Relaxed structures: W2SSeTe2

In W2SSeTe2, one S atom in 4 was replaced by P, As or Br. All runs used one cell of 24 atoms, in which the atoms and the lattice relaxed.

P substituting for S in W2SSeTe2 (P3m1), 1 in 4, spin-polarized, relaxed in r2SCAN+rVV10 (VASP):
{"group": "P3m1", "cell": {"a": 6.801, "c": 13.451}, "sites": [["P", "1a", 0, 0, 0.8805], ["S", "3d", 0.5001, 0.0002, 0.8818], ["Se", "1b", "1/3", "2/3", 0.1097], ["Se", "3d", 0.3322, 0.1661, 0.1096], ["Te", "1a", 0, 0, 0.6351], ["Te", "1b", "1/3", "2/3", 0.3688], ["Te", "3d", 0.0016, 0.5008, 0.6344], ["Te", "3d", 0.3336, 0.1668, 0.3691], ["W", "1a", 0, 0, 0.2304], ["W", "1b", "1/3", "2/3", 0.775], ["W", "3d", 0.3331, 0.1665, 0.7754], ["W", "3d", 0.5001, 0.0002, 0.2299]]}

P substituting for S in W2SSeTe2 (P3m1), 1 in 4, spin-polarized, relaxed in rev-vdW-DF2 (VASP):
{"group": "P3m1", "cell": {"a": 6.792, "c": 13.338}, "sites": [["P", "1a", 0, 0, 0.8826], ["S", "3d", 0.5001, 0.0002, 0.8828], ["Se", "1b", "1/3", "2/3", 0.1081], ["Se", "3d", 0.332, 0.166, 0.108], ["Te", "1a", 0, 0, 0.6319], ["Te", "1b", "1/3", "2/3", 0.3723], ["Te", "3d", 0.0014, 0.5007, 0.6309], ["Te", "3d", 0.3336, 0.1668, 0.3727], ["W", "1a", 0, 0, 0.2313], ["W", "1b", "1/3", "2/3", 0.7743], ["W", "3d", 0.3333, 0.1666, 0.7748], ["W", "3d", 0.5002, 0.0003, 0.2307]]}

As substituting for S in W2SSeTe2 (P3m1), 1 in 4, spin-polarized, relaxed in r2SCAN+rVV10 (VASP):
{"group": "P3m1", "cell": {"a": 6.813, "c": 13.474}, "sites": [["As", "1a", 0, 0, 0.8901], ["S", "3d", 0.0003, 0.5002, 0.8797], ["Se", "1b", "1/3", "2/3", 0.1105], ["Se", "3d", 0.3325, 0.1662, 0.1106], ["Te", "1a", 0, 0, 0.6372], ["Te", "1b", "1/3", "2/3", 0.3689], ["Te", "3d", 0.0018, 0.5009, 0.6326], ["Te", "3d", 0.3335, 0.1667, 0.3692], ["W", "1a", 0, 0, 0.2308], ["W", "1b", "1/3", "2/3", 0.7734], ["W", "3d", 0.3381, 0.169, 0.7738], ["W", "3d", 0.5001, 0.0002, 0.2304]]}

As substituting for S in W2SSeTe2 (P3m1), 1 in 4, spin-polarized, relaxed in rev-vdW-DF2 (VASP):
{"group": "P3m1", "cell": {"a": 6.804, "c": 13.371}, "sites": [["As", "1a", 0, 0, 0.8924], ["S", "3d", 0.0003, 0.5002, 0.8807], ["Se", "1b", "1/3", "2/3", 0.109], ["Se", "3d", 0.3323, 0.1661, 0.1091], ["Te", "1a", 0, 0, 0.6339], ["Te", "1b", "1/3", "2/3", 0.3723], ["Te", "3d", 0.0017, 0.5008, 0.6292], ["Te", "3d", 0.3334, 0.1667, 0.3727], ["W", "1a", 0, 0, 0.2317], ["W", "1b", "1/3", "2/3", 0.7726], ["W", "3d", 0.3381, 0.1691, 0.773], ["W", "3d", 0.5001, 0.0002, 0.2313]]}

Br substituting for S in W2SSeTe2 (P3m1), 1 in 4, relaxed in r2SCAN+rVV10 (VASP):
{"group": "P3m1", "cell": {"a": 6.794, "c": 13.634}, "sites": [["Br", "1a", 0, 0, 0.8902], ["S", "3d", 0.0029, 0.5014, 0.8784], ["Se", "1b", "1/3", "2/3", 0.1137], ["Se", "3d", 0.3342, 0.1671, 0.1141], ["Te", "1a", 0, 0, 0.6412], ["Te", "1b", "1/3", "2/3", 0.3706], ["Te", "3d", 0.0029, 0.5014, 0.628], ["Te", "3d", 0.3331, 0.1666, 0.3703], ["W", "1a", 0, 0, 0.2329], ["W", "1b", "1/3", "2/3", 0.7693], ["W", "3d", 0.0005, 0.5003, 0.2331], ["W", "3d", 0.3558, 0.1779, 0.7702]]}

Br substituting for S in W2SSeTe2 (P3m1), 1 in 4, relaxed in rev-vdW-DF2 (VASP):
{"group": "P3m1", "cell": {"a": 6.783, "c": 13.527}, "sites": [["Br", "1a", 0, 0, 0.8908], ["S", "3d", 0.0028, 0.5014, 0.8798], ["Se", "1b", "1/3", "2/3", 0.1122], ["Se", "3d", 0.3343, 0.1671, 0.1126], ["Te", "1a", 0, 0, 0.6373], ["Te", "1b", "1/3", "2/3", 0.3741], ["Te", "3d", 0.0023, 0.5011, 0.6247], ["Te", "3d", 0.3331, 0.1665, 0.3738], ["W", "1a", 0, 0, 0.2337], ["W", "1b", "1/3", "2/3", 0.7687], ["W", "3d", 0.0005, 0.5003, 0.234], ["W", "3d", 0.355, 0.1775, 0.7695]]}
